Relaxed structures: LaAu4AgGa2

One point defect at a time was put into LaAu4AgGa2: Ga-on-Ag antisite; La interstitial. The perfect cell has 32 atoms. Its lattice was held, and the atoms relaxed.

LaAu4AgGa2 (R-3m), relaxed in r2SCAN:
{"group": "R-3m", "cell": {"a": 4.448, "c": 28.122}, "sites": [["Ag", "3b", 0, 0, 0.5], ["Au", "6c", 0, 0, 0.1265], ["Au", "6c", 0, 0, 0.3974], ["Ga", "6c", 0, 0, 0.2408], ["La", "3a", 0, 0, 0]]}

LaAu4AgGa2 (R-3m), relaxed in PBEsol:
{"group": "R-3m", "cell": {"a": 4.441, "c": 27.284}, "sites": [["Ag", "3b", 0, 0, 0.5], ["Au", "6c", 0, 0, 0.1277], ["Au", "6c", 0, 0, 0.3972], ["Ga", "6c", 0, 0, 0.2411], ["La", "3a", 0, 0, 0]]}

LaAu4AgGa2 (R-3m), relaxed in r2SCAN+D3(BJ):
{"group": "R-3m", "cell": {"a": 4.43, "c": 27.756}, "sites": [["Ag", "3b", 0, 0, 0.5], ["Au", "6c", 0, 0, 0.127], ["Au", "6c", 0, 0, 0.3974], ["Ga", "6c", 0, 0, 0.2409], ["La", "3a", 0, 0, 0]]}

A neutral Ga-on-Ag antisite in LaAu4AgGa2 (R-3m), 32-atom cell, relaxed in r2SCAN:
{"group": "R-3m", "cell": {"a": 8.896, "c": 28.122}, "sites": [["Ag", "9d", 0, 0.5, 0.5], ["Au", "6c", 0, 0, 0.1276], ["Au", "6c", 0, 0, 0.399], ["Au", "18h", 0.0058, 0.5029, 0.3977], ["Au", "18h", 0.0136, 0.5068, 0.1284], ["Ga", "3b", 0, 0, 0.5], ["Ga", "6c", 0, 0, 0.2368], ["Ga", "18h", 0.0052, 0.5026, 0.755], ["La", "3a", 0, 0, 0], ["La", "9e", 0, 0.5, 0]]}

A neutral Ga-on-Ag antisite in LaAu4AgGa2 (R-3m), 32-atom cell, relaxed in PBEsol:
{"group": "R-3m", "cell": {"a": 8.882, "c": 27.284}, "sites": [["Ag", "9e", 0, 0.5, 0], ["Au", "6c", 0, 0, 0.1004], ["Au", "6c", 0, 0, 0.3714], ["Au", "18h", 0.0057, 0.5028, 0.8973], ["Au", "18h", 0.012, 0.506, 0.6296], ["Ga", "3a", 0, 0, 0], ["Ga", "6c", 0, 0, 0.2621], ["Ga", "18h", 0.0057, 0.5029, 0.2546], ["La", "3b", 0, 0, 0.5], ["La", "9d", 0, 0.5, 0.5]]}

A neutral Ga-on-Ag antisite in LaAu4AgGa2 (R-3m), 32-atom cell, relaxed in r2SCAN+D3(BJ):
{"group": "R-3m", "cell": {"a": 8.861, "c": 27.756}, "sites": [["Ag", "9e", 0, 0.5, 0], ["Au", "6c", 0, 0, 0.1006], ["Au", "6c", 0, 0, 0.372], ["Au", "18h", 0.006, 0.503, 0.8976], ["Au", "18h", 0.0133, 0.5066, 0.6288], ["Ga", "3a", 0, 0, 0], ["Ga", "6c", 0, 0, 0.263], ["Ga", "18h", 0.0054, 0.5027, 0.2549], ["La", "3b", 0, 0, 0.5], ["La", "9d", 0, 0.5, 0.5]]}

A neutral La interstitial in LaAu4AgGa2 (R-3m), 32-atom cell, relaxed in r2SCAN:
33
Lattice="8.8956 0 0 4.4478 -7.7039 0 0 -5.1359 -9.374" pbc="T T T"
La 8.877 -5.146 -9.358
La 2.408 -8.882 -9.19
La 6.45 -8.882 -9.189
La 4.429 -5.381 -9.189
Au 8.876 -10.283 -7.512
Au 4.429 -10.235 -7.457
Au 2.246 -6.454 -7.457
Au 6.61 -6.456 -7.456
Ga 8.875 -7.8 -6.735
Ga 2.278 -3.821 -6.736
Ga 6.578 -3.822 -6.735
Ga 4.429 -7.715 -6.62
Au 8.875 -5.148 -6.344
Au 6.675 -9.014 -5.654
Au 11.078 -9.012 -5.666
Au 4.426 -5.12 -5.654
Ag 6.729 -6.387 -4.649
Ag 11.022 -6.391 -4.649
Ag 8.872 -2.667 -4.649
Ag 4.433 -2.577 -4.552
Ga 8.876 -5.147 -3.919
Au 4.43 -7.714 -3.784
Au 8.876 -7.669 -3.177
Au 2.165 -3.886 -3.185
Au 6.692 -3.886 -3.177
Ga 6.657 -9.002 -2.751
Ga 11.096 -9.001 -2.76
Ga 4.428 -5.141 -2.751
Au 6.443 -6.552 -1.784
Au 11.312 -6.553 -1.784
Au 8.876 -2.335 -1.784
Au 4.428 -2.579 -1.749
La 8.878 -5.146 -1.087

A neutral La interstitial in LaAu4AgGa2 (R-3m), 32-atom cell, relaxed in r2SCAN+D3(BJ):
33
Lattice="8.8606 0 0 4.4303 -7.6735 0 0 -5.1157 -9.2519" pbc="T T T"
La 2.392 -8.85 -9.085
La 6.431 -8.851 -9.084
La 4.411 -5.352 -9.084
Au 4.412 -10.193 -7.371
Au 8.84 -10.243 -7.389
Au 2.239 -6.43 -7.371
Au 6.582 -6.431 -7.371
Ga 8.84 -7.766 -6.65
Ga 2.265 -3.808 -6.649
Ga 6.555 -3.808 -6.65
Ga 4.412 -7.684 -6.543
Au 8.84 -5.127 -6.272
Au 6.644 -8.976 -5.567
Au 11.039 -8.974 -5.579
Au 4.409 -5.105 -5.567
Ag 6.701 -6.362 -4.589
Ag 10.98 -6.366 -4.589
Ag 8.838 -2.655 -4.589
Ag 4.416 -2.566 -4.499
Ga 8.841 -5.127 -3.857
Au 4.412 -7.684 -3.714
Au 8.84 -7.649 -3.176
Au 2.166 -3.865 -3.185
Au 6.657 -3.867 -3.176
Ga 6.636 -8.97 -2.673
Ga 11.047 -8.969 -2.682
Ga 4.41 -5.115 -2.673
Au 6.43 -6.519 -1.757
Au 11.254 -6.521 -1.758
Au 8.841 -2.34 -1.758
Au 4.411 -2.569 -1.728
La 8.843 -5.126 -1.051
La 8.842 -0.011 -0.001
